Relaxed structures: Hf6Ti6TeS11Se12

A second Te atom was put on S sites at different distances from the first, in Te-doped HfTiS2Se2. All runs used one cell of 36 atoms, in which the atoms and the lattice relaxed.

Hf6Ti6TeS11Se12 (P31m), relaxed in r2SCAN+D3(BJ):
{"group": "P31m", "cell": {"a": 6.243, "c": 24.126}, "sites": [["Hf", "3c", 0, 0.6602, 0.5013], ["Hf", "3c", 0, 0.6667, 0.004], ["S", "1a", 0, 0, 0.1858], ["S", "2b", "1/3", "2/3", 0.1856], ["S", "2b", "1/3", "2/3", 0.4416], ["S", "3c", 0, 0.3333, 0.063], ["S", "3c", 0, 0.3334, 0.8117], ["Se", "1a", 0, 0, 0.6953], ["Se", "1a", 0, 0, 0.9361], ["Se", "2b", "1/3", "2/3", 0.6952], ["Se", "2b", "1/3", "2/3", 0.9361], ["Se", "3c", 0, 0.329, 0.5685], ["Se", "3c", 0, 0.3355, 0.3021], ["Te", "1a", 0, 0, 0.4224], ["Ti", "3c", 0, 0.6667, 0.7591], ["Ti", "3c", 0, 0.6667, 0.2382]]}

Hf6Ti6TeS11Se12 (P31m), relaxed in rVV10:
{"group": "P31m", "cell": {"a": 6.312, "c": 24.159}, "sites": [["Hf", "3c", 0, 0.66, 0.499], ["Hf", "3c", 0, "2/3", 0.9957], ["S", "1a", 0, 0, 0.815], ["S", "2b", "1/3", "2/3", 0.5594], ["S", "2b", "1/3", "2/3", 0.8152], ["S", "3c", 0, "1/3", 0.9361], ["S", "3c", 0, 0.3334, 0.1875], ["Se", "1a", 0, 0, 0.065], ["Se", "1a", 0, 0, 0.3056], ["Se", "2b", "1/3", "2/3", 0.065], ["Se", "2b", "1/3", "2/3", 0.3058], ["Se", "3c", 0, 0.329, 0.4303], ["Se", "3c", 0, 0.3361, 0.6969], ["Te", "1a", 0, 0, 0.579], ["Ti", "3c", 0, 0.6667, 0.2402], ["Ti", "3c", 0, 0.6669, 0.7625]]}

Hf3Ti3TeS5Se6 (P31m), close pair, relaxed in r2SCAN+D3(BJ):
{"group": "P31m", "cell": {"a": 6.263, "c": 24.237}, "sites": [["Hf", "3c", 0, "2/3", 0.0034], ["Hf", "3c", 0, 0.6729, 0.5055], ["S", "1a", 0, 0, 0.1839], ["S", "1a", 0, 0, 0.446], ["S", "2b", "1/3", "2/3", 0.184], ["S", "3c", 0, 0.3333, 0.8123], ["S", "3c", 0, 0.3333, 0.0619], ["Se", "1a", 0, 0, 0.6967], ["Se", "1a", 0, 0, 0.936], ["Se", "2b", "1/3", "2/3", 0.6969], ["Se", "2b", "1/3", "2/3", 0.936], ["Se", "3c", 0, 0.3317, 0.2995], ["Se", "3c", 0, 0.3377, 0.5714], ["Te", "2b", "1/3", "2/3", 0.4262], ["Ti", "3c", 0, 0.6666, 0.2361], ["Ti", "3c", 0, 0.6667, 0.7602]]}

Hf3Ti3TeS5Se6 (P31m), close pair, relaxed in rVV10:
{"group": "P31m", "cell": {"a": 6.332, "c": 24.292}, "sites": [["Hf", "3c", 0, "2/3", 0.0037], ["Hf", "3c", 0, 0.673, 0.5055], ["S", "1a", 0, 0, 0.1829], ["S", "1a", 0, 0, 0.4452], ["S", "2b", "1/3", "2/3", 0.1832], ["S", "3c", 0, 0.3333, 0.8132], ["S", "3c", 0, 0.3333, 0.0628], ["Se", "1a", 0, 0, 0.6959], ["Se", "1a", 0, 0, 0.935], ["Se", "2b", "1/3", "2/3", 0.6961], ["Se", "2b", "1/3", "2/3", 0.935], ["Se", "3c", 0, 0.3311, 0.3003], ["Se", "3c", 0, 0.3376, 0.5726], ["Te", "2b", "1/3", "2/3", 0.4248], ["Ti", "3c", 0, 0.6665, 0.2352], ["Ti", "3c", 0, 0.6666, 0.761]]}

Hf3Ti3TeS5Se6 (P31m), middle pair, relaxed in r2SCAN+D3(BJ):
{"group": "P31m", "cell": {"a": 6.269, "c": 24.431}, "sites": [["Hf", "3c", 0, 0.6598, 0.5038], ["Hf", "3c", 0, 0.6667, 0.9984], ["S", "2b", "1/3", "2/3", 0.1922], ["S", "2b", "1/3", "2/3", 0.4451], ["S", "3c", 0, 0.3334, 0.8091], ["S", "3c", 0, 0.3341, 0.0566], ["Se", "1a", 0, 0, 0.6947], ["Se", "1a", 0, 0, 0.9317], ["Se", "2b", "1/3", "2/3", 0.6945], ["Se", "2b", "1/3", "2/3", 0.9316], ["Se", "3c", 0, 0.3271, 0.3072], ["Se", "3c", 0, 0.3287, 0.5699], ["Te", "1a", 0, 0, 0.1753], ["Te", "1a", 0, 0, 0.4264], ["Ti", "3c", 0, 0.6539, 0.2461], ["Ti", "3c", 0, 0.6667, 0.7574]]}

Hf3Ti3TeS5Se6 (P31m), middle pair, relaxed in rVV10:
{"group": "P31m", "cell": {"a": 6.335, "c": 24.499}, "sites": [["Hf", "3c", 0, 0.6597, 0.4964], ["Hf", "3c", 0, 0.6667, 0.0012], ["S", "2b", "1/3", "2/3", 0.5558], ["S", "2b", "1/3", "2/3", 0.8092], ["S", "3c", 0, 0.3334, 0.19], ["S", "3c", 0, 0.3341, 0.9425], ["Se", "1a", 0, 0, 0.0692], ["Se", "1a", 0, 0, 0.3061], ["Se", "2b", "1/3", "2/3", 0.0693], ["Se", "2b", "1/3", "2/3", 0.3062], ["Se", "3c", 0, 0.3274, 0.6922], ["Se", "3c", 0, 0.3288, 0.4289], ["Te", "1a", 0, 0, 0.5748], ["Te", "1a", 0, 0, 0.826], ["Ti", "3c", 0, 0.6527, 0.7547], ["Ti", "3c", 0, 0.6667, 0.2418]]}

Hf3Ti3TeS5Se6 (P3), far pair, relaxed in r2SCAN+D3(BJ):
{"group": "P3", "cell": {"a": 6.268, "c": 24.405}, "sites": [["Hf", "3d", 0.3333, 0.3333, 0.0014], ["Hf", "3d", 0.3333, 0.3265, 0.4967], ["S", "1a", 0, 0, 0.5554], ["S", "1b", "1/3", "2/3", 0.8073], ["S", "1c", "2/3", "1/3", 0.5554], ["S", "1c", "2/3", "1/3", 0.8074], ["S", "3d", 0, 0.3341, 0.9432], ["S", "3d", 0.3333, 0, 0.191], ["Se", "1a", 0, 0, 0.0683], ["Se", "1a", 0, 0, 0.3057], ["Se", "1b", "1/3", "2/3", 0.0683], ["Se", "1b", "1/3", "2/3", 0.3055], ["Se", "1c", "2/3", "1/3", 0.0683], ["Se", "1c", "2/3", "1/3", 0.3057], ["Se", "3d", 0.0046, 0.338, 0.4305], ["Se", "3d", 0.3248, 0.0016, 0.6923], ["Te", "1a", 0, 0, 0.8244], ["Te", "1b", "1/3", "2/3", 0.5743], ["Ti", "3d", 0, 0.6667, 0.2428], ["Ti", "3d", 0.3466, 0.3466, 0.7535]]}

Hf3Ti3TeS5Se6 (P3), far pair, relaxed in rVV10:
{"group": "P3", "cell": {"a": 6.335, "c": 24.471}, "sites": [["Hf", "3d", 0.0069, 0.6736, 0.5032], ["Hf", "3d", 0.3333, 0.3333, 0.999], ["S", "1a", 0, 0, 0.4438], ["S", "1b", "1/3", "2/3", 0.1912], ["S", "1b", "1/3", "2/3", 0.4437], ["S", "1c", "2/3", "1/3", 0.1914], ["S", "3d", 0.0001, "1/3", 0.8099], ["S", "3d", 0.3341, 0, 0.0577], ["Se", "1a", 0, 0, 0.6935], ["Se", "1a", 0, 0, 0.9308], ["Se", "1b", "1/3", "2/3", 0.6935], ["Se", "1b", "1/3", "2/3", 0.9308], ["Se", "1c", "2/3", "1/3", 0.6937], ["Se", "1c", "2/3", "1/3", 0.9308], ["Se", "3d", 0.0019, 0.3246, 0.3084], ["Se", "3d", 0.3379, 0.0046, 0.5707], ["Te", "1a", 0, 0, 0.1744], ["Te", "1c", "2/3", "1/3", 0.4245], ["Ti", "3d", 0.3334, 0.3333, 0.758], ["Ti", "3d", 0.3481, 0.348, 0.2457]]}
